Crystal record: Al2PBi (Pmc21)

This crystal was derived from Al2PSb (Pmc21; itself made from AlSb by substitution) by replacing Sb by Bi.

Method
We optimised the atoms and lattice with plane-wave r2SCAN in our DFT code, keeping the symmetry. We then ran the hybrid HSE06 (VASP) on the result.

Computing times, on virtual CPUs of a shared AMD EPYC server
Method | k-points | One run
r2SCAN (our DFT code) | 7×4×4 | 46 s on 1 CPU
r2SCAN+SOC (our DFT code) | 7×4×4 | 95 s on 1 CPU
MGGAC (VASP) | 7×4×4 | not given
CAM-B3LYP (VASP) | 4×2×2 | not given
HSE06 (VASP) | 4×2×2 | not given
One run is the wall time to compute the 8-atom cell from scratch, at fixed geometry with those k-points, plus any analysis of its bands, orbitals and charges, which differs between methods.

Spin-orbit coupling is left out of the properties listed below, though the crystal holds Bi. The formation energy's elemental references include orthorhombic P. For the thermal conductivity, force constants were fitted to randomly displaced supercells, with k-meshes of their own, for the phonons' Boltzmann equation with three-phonon, four-phonon and isotope scattering. The crystal is perfect, ordered and at its 0 K volume, and conduction and scattering by electrons are left out. With r2SCAN or PBEsol, half of about 90 measured crystals came within a fifth and nine in ten within a factor of 2, not counting the softest and most anharmonic, for which no value is given. A random alloy can conduct several times less than an ordered one, and tens of times less if its masses differ widely. A learned potential lacks long-range dipole forces, and is typically 10 to 25% from DFT.

Properties
Property | Method and value
Band gap (eV) | r2SCAN gives 0.71, HSE06 gives 0.94
Formation energy (eV/atom) | r2SCAN gives −0.295
Volume per atom (Å³) | r2SCAN gives 25.67
Mean lattice thermal conductivity at 300 K (W/(m K)) | r2SCAN gives 21.7

In r2SCAN the gap is nearly direct; the valence edge is mainly Bi p; the conduction edge is mainly Al s and P s. CAM-B3LYP typically makes a semiconductor's gap 2.5 eV too wide. The hybrid CAM-B3LYP in the program VASP disagrees on the band gap, giving 3.51 eV. Local-orbital PBEsol+D3(BJ) in the program PySCF disagrees on the band gap, giving 0.24 eV.

Stability
At 0 K, r2SCAN finds no imaginary vibration at the zone centre.

Structure
{"space_group": "Pmc21 (No. 26)", "abc_angstrom": [4.151, 7.23, 6.845], "angles": [90, 90, 90], "sites": [["Al", "2b", 0.5, 0.1423, 0.4752], ["Al", "2a", 0, 0.3026, 0.0235], ["P", "2b", 0.5, 0.1555, 0.1248], ["Bi", "2a", 0, 0.6681, 0.1263]]}